Relaxed structures: HfSnS3Se

In HfSnS3Se, one S atom in 12 (site 2 of 3) was replaced by Cl, As or Br. All runs used one cell of 24 atoms, in which the atoms and the lattice relaxed.

Cl substituting for S (site 2 of 3) in HfSnS3Se (P3m1), 1 in 12, spin-polarized, relaxed in r2SCAN+D3(BJ) (VASP):
{"group": "P3m1", "cell": {"a": 7.325, "c": 11.949}, "sites": [["Cl", "1a", 0, 0, 0.8699], ["Hf", "1b", "1/3", "2/3", 0.9917], ["Hf", "3d", 0.3445, 0.1722, 0.9961], ["S", "1a", 0, 0, 0.3788], ["S", "1c", "2/3", "1/3", 0.6235], ["S", "3d", 0.0008, 0.5004, 0.3789], ["S", "3d", 0.1666, 0.3333, 0.6238], ["S", "3d", 0.5014, 0.0028, 0.8751], ["Se", "1c", "2/3", "1/3", 0.1323], ["Se", "3d", 0.1654, 0.3308, 0.1256], ["Sn", "1b", "1/3", "2/3", 0.5016], ["Sn", "3d", 0.3334, 0.1667, 0.5012]]}

Cl substituting for S (site 2 of 3) in HfSnS3Se (P3m1), 1 in 12, spin-polarized, relaxed in PBE+D3(BJ) (GPAW):
{"group": "P3m1", "cell": {"a": 7.312, "c": 11.703}, "sites": [["Cl", "1a", 0, 0, 0.8666], ["Hf", "1b", "1/3", "2/3", 0.9922], ["Hf", "3d", 0.3441, 0.1721, 0.9967], ["S", "1a", 0, 0, 0.3739], ["S", "1c", "2/3", "1/3", 0.6269], ["S", "3d", 0.0007, 0.5004, 0.3738], ["S", "3d", 0.1667, 0.3334, 0.627], ["S", "3d", 0.5014, 0.0028, 0.8714], ["Se", "1c", "2/3", "1/3", 0.1379], ["Se", "3d", 0.1655, 0.3309, 0.1314], ["Sn", "1b", "1/3", "2/3", 0.5006], ["Sn", "3d", 0.3334, 0.1667, 0.5004]]}

As substituting for S (site 2 of 3) in HfSnS3Se (P3m1), 1 in 12, spin-polarized, relaxed in r2SCAN+D3(BJ) (VASP):
{"group": "P3m1", "cell": {"a": 7.358, "c": 11.835}, "sites": [["As", "1a", 0, 0, 0.8596], ["Hf", "1b", "1/3", "2/3", 0.9906], ["Hf", "3d", 0.3341, 0.1671, 0.9916], ["S", "1a", 0, 0, 0.3807], ["S", "1c", "2/3", "1/3", 0.6262], ["S", "3d", 0.0011, 0.5006, 0.8751], ["S", "3d", 0.1669, 0.3337, 0.6263], ["S", "3d", 0.5003, 0.0007, 0.3801], ["Se", "1c", "2/3", "1/3", 0.1284], ["Se", "3d", 0.1667, 0.3334, 0.1274], ["Sn", "1b", "1/3", "2/3", 0.5025], ["Sn", "3d", 0.3334, 0.1667, 0.5035]]}

As substituting for S (site 2 of 3) in HfSnS3Se (P3m1), 1 in 12, spin-polarized, relaxed in PBE+D3(BJ) (GPAW):
{"group": "P3m1", "cell": {"a": 7.343, "c": 11.527}, "sites": [["As", "1a", 0, 0, 0.8525], ["Hf", "1b", "1/3", "2/3", 0.991], ["Hf", "3d", 0.3328, 0.1664, 0.9917], ["S", "1a", 0, 0, 0.3755], ["S", "1c", "2/3", "1/3", 0.6306], ["S", "3d", 0.0011, 0.5006, 0.8706], ["S", "3d", 0.1667, 0.3334, 0.6309], ["S", "3d", 0.5004, 0.0009, 0.3748], ["Se", "1c", "2/3", "1/3", 0.1338], ["Se", "3d", 0.1668, 0.3337, 0.1337], ["Sn", "1b", "1/3", "2/3", 0.5022], ["Sn", "3d", 0.3333, 0.1667, 0.5031]]}

Br substituting for S (site 2 of 3) in HfSnS3Se (P3m1), 1 in 12, spin-polarized, relaxed in r2SCAN+D3(BJ) (VASP):
{"group": "P3m1", "cell": {"a": 7.343, "c": 12.029}, "sites": [["Br", "1a", 0, 0, 0.8586], ["Hf", "1b", "1/3", "2/3", 0.9942], ["Hf", "3d", 0.3464, 0.1732, 0.999], ["S", "1a", 0, 0, 0.3789], ["S", "1c", "2/3", "1/3", 0.6217], ["S", "3d", 0.0003, 0.5002, 0.3784], ["S", "3d", 0.1674, 0.3348, 0.6212], ["S", "3d", 0.5013, 0.0026, 0.879], ["Se", "1c", "2/3", "1/3", 0.1351], ["Se", "3d", 0.1653, 0.3306, 0.1266], ["Sn", "1b", "1/3", "2/3", 0.4991], ["Sn", "3d", 0.3336, 0.1668, 0.5]]}

Br substituting for S (site 2 of 3) in HfSnS3Se (P3m1), 1 in 12, spin-polarized, relaxed in PBE+D3(BJ) (GPAW):
{"group": "P3m1", "cell": {"a": 7.327, "c": 11.786}, "sites": [["Br", "1a", 0, 0, 0.8554], ["Hf", "1b", "1/3", "2/3", 0.9945], ["Hf", "3d", 0.3458, 0.1729, 0.9999], ["S", "1a", 0, 0, 0.374], ["S", "1c", "2/3", "1/3", 0.6251], ["S", "3d", 0.1677, 0.3353, 0.6242], ["S", "3d", 0.5, 0, 0.3732], ["S", "3d", 0.5014, 0.0029, 0.8751], ["Se", "1c", "2/3", "1/3", 0.1407], ["Se", "3d", 0.1654, 0.3309, 0.1326], ["Sn", "1b", "1/3", "2/3", 0.4977], ["Sn", "3d", 0.3336, 0.1668, 0.4992]]}
